Relaxed structures: CsFe2SiAs

Films of CsFe2SiAs with (100) faces were cut to different thicknesses. Each has the bulk's composition, and bare surfaces. The in-plane lattice was held at the bulk's, and all atoms relaxed.

The (100) surface of CsFe2SiAs (I4mm), 3.7 Å film, spin-polarized, relaxed in PBEsol (VASP):
10
Lattice="15.448 0 0 0 3.6684 0 0 0 14.834" pbc="T T F"
Si 12.501 1.834 5.795
As 2.851 1.834 6.149
Fe 11.51 0 6.552
Fe 4.061 0 6.836
Cs 15.42 0 7.185
Cs 7.696 1.834 7.649
Fe 11.785 1.834 7.998
Fe 3.786 1.834 8.282
As 10.575 0 8.685
Si 4.777 0 9.039

The (100) surface of CsFe2SiAs (I4mm), 5.5 Å film, spin-polarized, relaxed in PBEsol (VASP):
15
Lattice="15.448 0 0 0 3.6684 0 0 0 16.668" pbc="T T F"
Cs 7.638 1.834 5.549
As 3.041 1.834 6.969
Fe 4.432 0 7.071
Fe 11.086 0 7.093
Si 12.418 1.834 7.149
Cs 0.155 0 8.334
Si 6.438 0 8.334
As 8.907 0 8.334
Fe 5.085 1.834 8.334
Fe 10.323 1.834 8.334
Si 12.418 1.834 9.519
Fe 4.432 0 9.597
Fe 11.086 0 9.576
As 3.041 1.834 9.699
Cs 7.638 1.834 11.119

The (100) surface of CsFe2SiAs (I4mm), 7.3 Å film, spin-polarized, relaxed in PBEsol (VASP):
20
Lattice="15.448 0 0 0 3.6684 0 0 0 18.502" pbc="T T F"
As 3.412 1.834 6.351
Cs 7.421 1.834 6.635
Si 12.643 1.834 6.876
Cs 0.364 0 7.084
Fe 11.313 0 7.062
Fe 4.41 0 7.218
Fe 10.971 1.834 8.48
As 9.576 0 8.739
Fe 3.98 1.834 8.667
Si 5.427 0 9.247
Si 13.151 1.834 9.255
Fe 11.704 0 9.835
As 1.852 1.834 9.763
Fe 3.247 0 10.022
Fe 12.134 1.834 11.284
Fe 3.589 1.834 11.44
Cs 8.088 1.834 11.418
Si 4.919 0 11.626
Cs 15.145 0 11.867
As 11.136 0 12.151
